Relaxed structures: CaAlSiO4F

In CaAlSiO4F, a fraction x of the Ca atoms was replaced by Sr. Every composition used one cell of 16 atoms with 2 of these sites, and the atoms and the lattice relaxed.

CaAlSiO4F (C2/c), relaxed in mBEEF (VASP):
{"group": "C2/c", "cell": {"a": 6.486, "b": 8.53, "c": 6.976, "beta": 115.05}, "sites": [["Al", "4a", 0, 0, 0], ["Ca", "4e", 0, 0.3341, 0.75], ["F", "4e", 0, 0.0652, 0.75], ["O", "8f", 0.0944, 0.2057, 0.1105], ["O", "8f", 0.1971, 0.4339, 0.4032], ["Si", "4e", 0, 0.3145, 0.25]]}

CaAlSiO4F (C2/c), relaxed in r2SCAN+D3(BJ)-ATM (our DFT code):
{"group": "C2/c", "cell": {"a": 6.424, "b": 8.49, "c": 6.897, "beta": 114.72}, "sites": [["Al", "4a", 0, 0, 0], ["Ca", "4e", 0, 0.3359, 0.75], ["F", "4e", 0, 0.0679, 0.75], ["O", "8f", 0.0988, 0.2052, 0.1113], ["O", "8f", 0.1957, 0.4343, 0.4087], ["Si", "4e", 0, 0.3144, 0.25]]}

CaAlSiO4F (C2/c), relaxed in PBEsol+D3 (SIESTA):
{"group": "C2/c", "cell": {"a": 6.381, "b": 8.514, "c": 6.872, "beta": 114.29}, "sites": [["Al", "4a", 0, 0, 0], ["Ca", "4e", 0, 0.3387, 0.75], ["F", "4e", 0, 0.071, 0.75], ["O", "8f", 0.1036, 0.2039, 0.1114], ["O", "8f", 0.1944, 0.4331, 0.4151], ["Si", "4e", 0, 0.313, 0.25]]}

SrCaAl2Si2O8F2 (C2), relaxed in PBEsol (our DFT code):
{"group": "C2", "cell": {"a": 6.512, "b": 8.596, "c": 6.98, "beta": 114.65}, "sites": [["Al", "4c", 0.0053, 0.9995, 0.7531], ["Ca", "2a", 0, 0.6633, 0], ["F", "2a", 0, 0.9319, 0], ["F", "2b", 0, 0.0591, 0.5], ["O", "4c", 0.0856, 0.7951, 0.3505], ["O", "4c", 0.105, 0.2022, 0.8685], ["O", "4c", 0.1909, 0.4347, 0.1573], ["O", "4c", 0.2035, 0.5732, 0.6528], ["Si", "2a", 0, 0.3126, 0], ["Si", "2b", 0, 0.6887, 0.5], ["Sr", "2b", 0, 0.3351, 0.5]]}

SrCaAl2Si2O8F2 (C2), relaxed in mBEEF (VASP):
{"group": "C2", "cell": {"a": 6.548, "b": 8.613, "c": 7.02, "beta": 114.78}, "sites": [["Al", "4c", 0.005, 0.9994, 0.7527], ["Ca", "2a", 0, 0.6656, 0], ["F", "2a", 0, 0.9351, 0], ["F", "2b", 0, 0.0564, 0.5], ["O", "4c", 0.0822, 0.7952, 0.3514], ["O", "4c", 0.0997, 0.2022, 0.8677], ["O", "4c", 0.1926, 0.4331, 0.1521], ["O", "4c", 0.2034, 0.5739, 0.648], ["Si", "2a", 0, 0.3127, 0], ["Si", "2b", 0, 0.6885, 0.5], ["Sr", "2b", 0, 0.3341, 0.5]]}

SrCaAl2Si2O8F2 (C2), relaxed in r2SCAN+D3(BJ)-ATM (our DFT code):
{"group": "C2", "cell": {"a": 6.491, "b": 8.584, "c": 6.941, "beta": 114.41}, "sites": [["Al", "4c", 0.0056, 0.9995, 0.7532], ["Ca", "2a", 0, 0.6637, 0], ["F", "2a", 0, 0.933, 0], ["F", "2b", 0, 0.058, 0.5], ["O", "4c", 0.0847, 0.7954, 0.3504], ["O", "4c", 0.1047, 0.2018, 0.869], ["O", "4c", 0.1906, 0.4335, 0.1578], ["O", "4c", 0.2036, 0.5744, 0.6528], ["Si", "2a", 0, 0.3126, 0], ["Si", "2b", 0, 0.6887, 0.5], ["Sr", "2b", 0, 0.3349, 0.5]]}

SrCaAl2Si2O8F2 (C2), relaxed in PBEsol+D3 (SIESTA):
{"group": "C2", "cell": {"a": 6.456, "b": 8.607, "c": 6.921, "beta": 114.05}, "sites": [["Al", "4c", 0.0057, 0.9996, 0.7534], ["Ca", "2a", 0, 0.6615, 0], ["F", "2a", 0, 0.9304, 0], ["F", "2b", 0, 0.0603, 0.5], ["O", "4c", 0.0882, 0.7961, 0.3495], ["O", "4c", 0.1088, 0.2009, 0.8687], ["O", "4c", 0.1893, 0.433, 0.1632], ["O", "4c", 0.2033, 0.5752, 0.6584], ["Si", "2a", 0, 0.3116, 0], ["Si", "2b", 0, 0.6897, 0.5], ["Sr", "2b", 0, 0.3369, 0.5]]}

SrAlSiO4F (C2/c), relaxed in PBEsol (our DFT code):
{"group": "C2/c", "cell": {"a": 6.584, "b": 8.694, "c": 7.015, "beta": 114.33}, "sites": [["Al", "4a", 0, 0, 0], ["F", "4e", 0, 0.0599, 0.75], ["O", "8f", 0.0916, 0.201, 0.1082], ["O", "8f", 0.1983, 0.4261, 0.4018], ["Si", "4e", 0, 0.3094, 0.25], ["Sr", "4e", 0, 0.3362, 0.75]]}

SrAlSiO4F (C2/c), relaxed in r2SCAN+D3(BJ)-ATM (our DFT code):
{"group": "C2/c", "cell": {"a": 6.563, "b": 8.686, "c": 6.976, "beta": 114.02}, "sites": [["Al", "4a", 0, 0, 0], ["F", "4e", 0, 0.059, 0.75], ["O", "8f", 0.0912, 0.2003, 0.1085], ["O", "8f", 0.1978, 0.4245, 0.4022], ["Si", "4e", 0, 0.309, 0.25], ["Sr", "4e", 0, 0.3363, 0.75]]}
